Relaxed structures: AuCu3

Films of AuCu3 with (311) faces were cut to different thicknesses. Each has the bulk's composition, and bare surfaces. The in-plane lattice was held at the bulk's, and all atoms relaxed.

The (311) surface of AuCu3 (Pm-3m), 4.5 Å film, relaxed in r2SCAN (our DFT code):
16
Lattice="9.1478 0 0 -1.5246 5.0566 0 0 0 16.3593" pbc="T T F"
Au 1.212 3.124 6.414
Cu 1.902 0.574 6.553
Au 4.329 1.305 6.98
Cu 6.819 0.67 7.16
Cu 6.053 3.211 7.16
Cu 3.609 3.846 7.168
Cu -0.069 1.338 7.792
Cu -0.843 3.903 7.792
Cu 2.367 2.073 8.568
Cu 1.594 4.638 8.568
Cu 5.378 0.25 9.2
Cu 7.063 2.13 9.191
Cu 4.619 2.765 9.2
Au 6.343 4.671 9.379
Cu 1.147 0.346 9.807
Au 0.313 2.852 9.945

The (311) surface of AuCu3 (Pm-3m), 4.5 Å film, relaxed in PBEsol (our DFT code):
16
Lattice="9.0971 0 0 -1.5162 5.0286 0 0 0 16.3593" pbc="T T F"
Au 1.219 3.11 6.425
Cu 1.893 0.571 6.552
Au 4.299 1.296 6.997
Cu 6.78 0.667 7.159
Cu 6.019 3.191 7.159
Cu 3.593 3.826 7.175
Cu -0.066 1.337 7.791
Cu -0.832 3.878 7.791
Cu 2.348 2.065 8.568
Cu 1.582 4.606 8.568
Cu 5.35 0.247 9.2
Cu 7.02 2.117 9.184
Cu 4.595 2.751 9.2
Au 6.314 4.647 9.363
Cu 1.139 0.344 9.807
Au 0.297 2.833 9.935

The (311) surface of AuCu3 (Pm-3m), 4.5 Å film, relaxed in LDA (SIESTA):
16
Lattice="8.9986 0 0 -1.4998 4.9741 0 0 0 16.3593" pbc="T T F"
Au 1.231 3.084 6.411
Cu 1.834 0.553 6.576
Au 4.241 1.279 6.942
Cu 6.726 0.664 7.175
Cu 5.972 3.164 7.175
Cu 3.58 3.793 7.183
Cu -0.069 1.334 7.808
Cu -0.82 3.824 7.808
Cu 2.32 2.054 8.551
Cu 1.569 4.545 8.551
Cu 5.272 0.24 9.184
Cu 6.918 2.086 9.177
Cu 4.526 2.714 9.184
Au 6.257 4.6 9.417
Cu 1.166 0.351 9.784
Au 0.268 2.794 9.948

The (311) surface of AuCu3 (Pm-3m), 5.6 Å film, relaxed in r2SCAN (our DFT code):
20
Lattice="9.1478 0 0 -1.5246 5.0566 0 0 0 17.4791" pbc="T T F"
Cu 6.875 0.741 6.621
Au 1.468 3.201 6.551
Cu 6.138 3.183 6.621
Cu 2.135 0.644 6.688
Au 4.508 1.359 7.421
Cu -0.034 1.375 7.614
Cu -0.793 3.892 7.614
Cu 3.805 3.905 7.578
Cu 2.287 2.069 8.74
Cu 6.861 2.069 8.74
Cu 1.525 4.597 8.74
Au 6.099 4.597 8.74
Cu 0.769 0.232 9.901
Cu 5.367 0.245 9.865
Cu 4.607 2.762 9.865
Au 0.066 2.778 10.058
Cu 2.439 3.494 10.791
Au 3.106 0.936 10.928
Cu 7.583 0.954 10.858
Cu 6.847 3.397 10.858

The (311) surface of AuCu3 (Pm-3m), 5.6 Å film, relaxed in PBEsol (our DFT code):
20
Lattice="9.0971 0 0 -1.5162 5.0286 0 0 0 17.4791" pbc="T T F"
Cu 6.838 0.731 6.626
Au 1.472 3.187 6.566
Cu 6.102 3.171 6.626
Cu 2.131 0.643 6.686
Au 4.488 1.353 7.446
Cu -0.03 1.369 7.62
Cu -0.784 3.871 7.62
Cu 3.789 3.885 7.585
Cu 2.274 2.057 8.74
Cu 6.823 2.057 8.74
Cu 1.516 4.571 8.74
Au 6.065 4.571 8.74
Cu 0.76 0.229 9.894
Cu 5.333 0.243 9.859
Cu 4.578 2.745 9.859
Au 0.06 2.761 10.033
Cu 2.417 3.472 10.793
Au 3.076 0.928 10.913
Cu 7.543 0.944 10.853
Cu 6.808 3.383 10.853

The (311) surface of AuCu3 (Pm-3m), 5.6 Å film, relaxed in LDA (SIESTA):
20
Lattice="8.9986 0 0 -1.4998 4.9741 0 0 0 17.4791" pbc="T T F"
Cu 6.804 0.741 6.629
Cu 6.079 3.144 6.629
Au 1.505 3.167 6.562
Cu 2.091 0.63 6.712
Au 4.442 1.339 7.436
Cu -0.021 1.376 7.644
Cu -0.756 3.816 7.644
Cu 3.765 3.848 7.625
Cu 2.25 2.035 8.74
Cu 6.749 2.035 8.74
Cu 1.5 4.522 8.74
Au 5.999 4.522 8.74
Cu 5.256 0.254 9.835
Cu 4.52 2.694 9.835
Cu 0.734 0.221 9.854
Au 0.057 2.73 10.043
Cu 7.419 0.926 10.85
Cu 6.694 3.329 10.85
Cu 2.408 3.439 10.767
Au 2.994 0.903 10.917

The (311) surface of AuCu3 (Pm-3m), 6.7 Å film, relaxed in r2SCAN (our DFT code):
24
Lattice="9.1478 0 0 -1.5246 5.0566 0 0 0 18.5989" pbc="T T F"
Cu 6.869 0.716 6.647
Au 1.493 3.208 6.573
Cu 6.12 3.2 6.647
Cu 2.16 0.651 6.713
Au 4.528 1.365 7.487
Cu -0.037 1.351 7.562
Cu -0.808 3.911 7.562
Cu 3.817 3.909 7.628
Cu 2.321 2.075 8.768
Cu 6.829 2.059 8.764
Cu 1.556 4.611 8.768
Au 6.124 4.605 8.781
Cu 0.794 0.24 9.835
Cu 5.302 0.224 9.83
Cu 4.542 2.745 9.83
Au -0.025 2.75 9.818
Cu 7.66 0.948 11.037
Cu 2.281 3.446 10.97
Cu 6.907 3.444 11.037
Au 3.095 0.933 11.112
Cu 5.463 1.647 11.886
Cu 0.755 1.582 11.952
Au 4.606 4.147 12.026
Cu -0.021 4.155 11.952

The (311) surface of AuCu3 (Pm-3m), 6.7 Å film, relaxed in PBEsol (our DFT code):
24
Lattice="9.0971 0 0 -1.5162 5.0286 0 0 0 18.5989" pbc="T T F"
Au 1.494 3.193 6.597
Cu 2.151 0.649 6.716
Cu 6.829 0.708 6.656
Cu 6.082 3.185 6.656
Au 4.501 1.357 7.5
Cu -0.037 1.346 7.57
Cu -0.803 3.887 7.57
Cu 3.801 3.889 7.634
Cu 6.79 2.047 8.765
Cu 2.306 2.06 8.775
Cu 1.545 4.587 8.775
Au 6.091 4.579 8.787
Cu 0.791 0.239 9.834
Cu 5.275 0.225 9.824
Au -0.027 2.735 9.812
Cu 4.52 2.728 9.824
Cu 7.618 0.94 11.029
Cu 2.264 3.426 10.965
Cu 6.868 3.428 11.029
Au 3.08 0.929 11.099
Cu 0.752 1.578 11.943
Cu 5.43 1.637 11.883
Cu -0.017 4.13 11.943
Au 4.571 4.121 12.002

The (311) surface of AuCu3 (Pm-3m), 6.7 Å film, relaxed in LDA (SIESTA):
24
Lattice="8.9986 0 0 -1.4998 4.9741 0 0 0 18.5989" pbc="T T F"
Au 1.53 3.174 6.606
Cu 2.117 0.638 6.737
Cu 6.786 0.709 6.67
Cu 6.046 3.16 6.67
Au 4.449 1.341 7.487
Cu -0.029 1.341 7.572
Cu -0.782 3.84 7.572
Cu 3.785 3.854 7.675
Cu 2.284 2.034 8.784
Cu 6.697 2.019 8.769
Cu 1.528 4.541 8.784
Au 6.043 4.535 8.808
Cu 0.802 0.242 9.83
Cu 5.215 0.227 9.815
Au -0.044 2.7 9.791
Cu 4.471 2.694 9.815
Cu 2.214 3.381 10.924
Cu 7.528 0.92 11.027
Cu 6.781 3.395 11.027
Au 3.05 0.92 11.112
Cu 0.713 1.552 11.929
Cu 5.382 1.623 11.862
Cu -0.047 4.075 11.929
Au 4.47 4.061 11.993
